Crystal record: Ru4NiAl2Ge3 (Cm)

This crystal was modelled from Ru4NiSi5 (C2/m; itself made from RuSi by substitution) by replacing Si by Ge, then replacing 40% of the Ge by Al in an ordered pattern.

The DFT code relaxed the cell in r2SCAN, with the DFT code's soft PAW datasets, plane waves to 500 eV, Gaussian smearing of 0.1 eV. A copy was also relaxed with the hybrid HSE06 and the machine-learned potential PET-OMat-S.

Computing times, on virtual CPUs of a shared AMD EPYC server
Method | k-points | One run
r2SCAN | 8×8×6 | 2.3 min on 1 CPU
r2SCAN+rVV10 | 8×8×6 | 97 s on 1 CPU
HSE12 | 8×8×6 | 2.1 min on 8 CPUs
HSE06 | 8×8×6 | 2.2 min on 8 CPUs
PET-OMat-S | n/a | under 1 s on 1 CPU
One run is the wall time to compute the 10-atom cell from scratch, at fixed geometry with those k-points, plus any analysis of its bands, orbitals and charges, which differs between methods.

The properties listed below are for a state with no moment on Ni. HSE06 tends to make a metal's bands too wide and its moments too large, so a GGA is often nearer to measurement. The density of states is a broadened average over interpolated bands, and can be 20% or more from the value at the Fermi level itself.

{"space_group": "Cm (No. 8)", "abc_angstrom": [12.615, 4.193, 5.198], "angles": [90, 106.5, 90], "sites": [["Ge", "2a", 0.6987, 0, 0.2974], ["Ge", "2a", 0.4999, 0, 0.5246], ["Al", "2a", 0.298, 0, 0.702], ["Al", "2a", 0.1032, 0, 0.8989], ["Ge", "2a", 0.8996, 0, 0.0824], ["Ni", "2a", 0.5008, 0, 0.0027], ["Ru", "2a", 0.9016, 0, 0.6018], ["Ru", "2a", 0.6998, 0, 0.7975], ["Ru", "2a", 0.304, 0, 0.2037], ["Ru", "2a", 0.0945, 0, 0.389]]}

Method | Formation energy (eV/atom) | Volume per atom (Å³) | Bulk modulus (GPa) | Density of states within 0.4 eV of E_F (states/eV per atom)
r2SCAN | −0.413 | 13.18 | n/a | 0.37
HSE06 | −0.574 | 13.03 | n/a | 0.26
PET-OMat-S | −0.396 | 13.51 | 193 | n/a

It has no band gap in r2SCAN. It has none in HSE12 or HSE06 either.

At 0 K, PBEsol in a DFT program finds no imaginary vibration at the zone centre. Its r2SCAN energy of mixing from Ru4NiGe5 and Ru4NiAl5 in the C2/m structure is −48 meV/atom.